Computed properties of Sr2CaInO (P4/mmm)

Sr2CaInO was built from Sr2CaInN (P4/mmm) by replacing N by O.

r2SCAN: meta-GGA DFT (our DFT code), gave the structure
HSE06: hybrid DFT (our DFT code), relaxed for itself

Computing times, on virtual CPUs of a shared AMD EPYC server
Method | k-points | One run
r2SCAN (our DFT code) | 8×8×8 | 53 s on 1 CPU
LAK (VASP) | 8×8×8 | not given
MS-PBEl (VASP) | 8×8×8 | not given
HSE06 (our DFT code) | 7×7×7 | 31 s on 4 CPUs
HSE12s (our DFT code) | 7×7×7 | 29 s on 4 CPUs
One run is the wall time to compute the 5-atom cell from scratch, at fixed geometry with those k-points, plus any analysis of its bands, orbitals and charges, which differs between methods.

The plasma energy is the unscreened one, from the bands' slopes on the Fermi surface, which was sampled on a fine grid of its own, and not on the k-mesh. It is not the plasmon's energy, which is shifted by transitions between bands. Among metals that have been measured, Drude fits to optical data mostly come within 10% of such values for simple and noble metals. They are up to about 40% lower for transition metals and their compounds, and lower still for strongly correlated ones. The mean over directions is a root mean square, and can be far from the value in any one direction: here the values in the basal plane and along c differ by a factor of up to 1.6. The resistivity is only the part that phonons cause in a perfect, ordered crystal, by the Boltzmann equation with harmonic phonons and no thermal expansion. In tests, half of 74 compounds measured 1.1 to 2 times r2SCAN's value, or 1.2 to 2.1 times PBEsol's, in part from their defects. A quarter measured more, carbides often several times as much, and a few about a third less than was computed. Oxides are less sure: in IrO₂, both functionals give only about a quarter of a clean crystal's value. The mean over directions is the inverse of the mean conductivity, and is near a polycrystal's value. HSE06 tends to make a metal's bands too wide and its moments too large, so a GGA is often nearer to measurement.

The crystal is tetragonal (P4/mmm). Its primitive cell in POSCAR format:
Sr2CaInO
1.0
5.3159 0 0
0 5.3159 0
0 0 4.6919
O Ca Sr In
1 1 2 1
Direct
0 0 0.5
0 0 0
0 0.5 0.5
0.5 0 0.5
0.5 0.5 0

Formation energy (eV/atom): r2SCAN gives −1.503, HSE06 gives −1.363
Volume per atom (Å³): r2SCAN gives 26.52, HSE06 gives 26.74
Resistivity from phonons at 300 K (mean over directions), in μΩ cm: r2SCAN gives 38.2
Drude plasma energy (mean over directions), in eV: r2SCAN gives 3.08

It has no band gap in r2SCAN. It has none in HSE06 or HSE12s either.

At 0 K, r2SCAN finds no imaginary vibration in a supercell of 60 atoms.